NbMoSe4 (P-3m1)

The starting structure is that of MoSe2 (P6_3/mmc), with 1/2 of the Mo replaced by Nb in one ordered arrangement.

Method
VASP relaxed the cell in PBE+D3(BJ), with PBE PAW potentials (Se, Nb_sv, Mo_sv), a 450 eV cutoff, Gaussian smearing of 0.1 eV.

Computing times, on virtual CPUs of a shared server
Method | k-points | One run
PBE+D3(BJ) (VASP) | 11×11×1 | 5.9 min on 1 CPU
LAK (VASP) | 11×11×1 | 32 min on 2 CPUs
One run is the wall time to compute the 12-atom cell from scratch, at fixed geometry with those k-points, plus any analysis of its bands, orbitals and charges, which differs between methods.

The density of states is a broadened average over interpolated bands, and can be 20% or more from the value at the Fermi level itself. The orbitals' densities at the program's own Fermi level add up to more than the PBE+D3(BJ) density of states. Two such values in three are over 10% too low, and some by half.

Structure
data_NbMoSe4
_symmetry_space_group_name_H-M 'P-3m1'
_symmetry_Int_Tables_number 164
_cell_length_a 3.348
_cell_length_b 3.348
_cell_length_c 25.252
_cell_angle_alpha 90
_cell_angle_beta 90
_cell_angle_gamma 120
loop_
_atom_site_label
_atom_site_fract_x
_atom_site_fract_y
_atom_site_fract_z
Se1 0.3333 0.6667 0.4419
Se2 0.6667 0.3333 0.19
Se3 0.3333 0.6667 0.3065
Se4 0.6667 0.3333 0.0593
Nb1 0.6667 0.3333 0.3742
Mo1 0.3333 0.6667 0.1247

Properties
Property | PBE+D3(BJ)
Formation energy (eV/atom) | −0.752
Density of states within 0.4 eV of E_F (states/eV per atom) | 0.38

The tight-binding model GFN1-xTB disagrees on the density of states within 0.4 eV of E_F, giving 0.53 states/eV per atom.